Computed properties of Ga7P3N2Sb2 (R3m)

Ga7P3N2Sb2 was built from Ga7P3As2Sb2 (R3m; itself made from GaAs by substitution) by replacing As by N.

Method
The DFT code relaxed the cell in r2SCAN, with the DFT code's soft PAW datasets, plane waves to 500 eV, Gaussian smearing of 0.1 eV. A copy was also relaxed with PBEsol and the machine-learned potential PET-OMat-S.

Computing times, on virtual CPUs of a shared AMD EPYC server
Method | k-points | One run
r2SCAN | 9×9×9 | 3.4 min on 2 CPUs
PBEsol | 9×9×9 | 3.9 min on 1 CPU
PET-OMat-S | n/a | under 1 s on 1 CPU
One run is the wall time to compute the 14-atom cell from scratch, at fixed geometry with those k-points, plus any analysis of its bands, orbitals and charges, which differs between methods.

The formation energy's elemental references include orthorhombic P. The density of states is a broadened average over interpolated bands, and can be 20% or more from the value at the Fermi level itself.

Structure
The crystal is trigonal (R3m). Its primitive cell in fractional coordinates:
a, b, c = 3.815, 3.815, 22.097 Å; α, β, γ = 90°, 94.95°, 120°
P 0.5233 0.2617 0.785
P 0.1971 0.0986 0.2957
P 0.768 0.384 0.1521
Ga 0.0014 0.0007 0.0021
Ga 0.5958 0.2979 0.8938
Ga 0.1666 0.5833 0.75
Ga 0.716 0.858 0.5739
Ga 0.2672 0.1336 0.4008
Ga 0.8387 0.4194 0.2581
Ga 0.4091 0.7046 0.1137
N 0.943 0.9715 0.9145
N 0.3504 0.6752 0.0255
Sb 0.0858 0.5429 0.6287
Sb 0.6375 0.8188 0.4563

Stability
At 0 K, r2SCAN finds no imaginary vibration at the zone centre, though PET-OMat-S finds it unstable against strain.

Properties
Formation energy (eV/atom): r2SCAN gives −0.134, PBEsol gives −0.066, PET-OMat-S gives −0.071
Volume per atom (Å³): r2SCAN gives 19.80, PBEsol gives 19.61, PET-OMat-S gives 20.31
Density of states within 0.4 eV of E_F (states/eV per atom): r2SCAN gives 0.08, PBEsol gives 0.13
Highest phonon at Γ (cm⁻¹): r2SCAN gives 616, PBEsol gives 591, PET-OMat-S gives 570

It has no band gap in r2SCAN.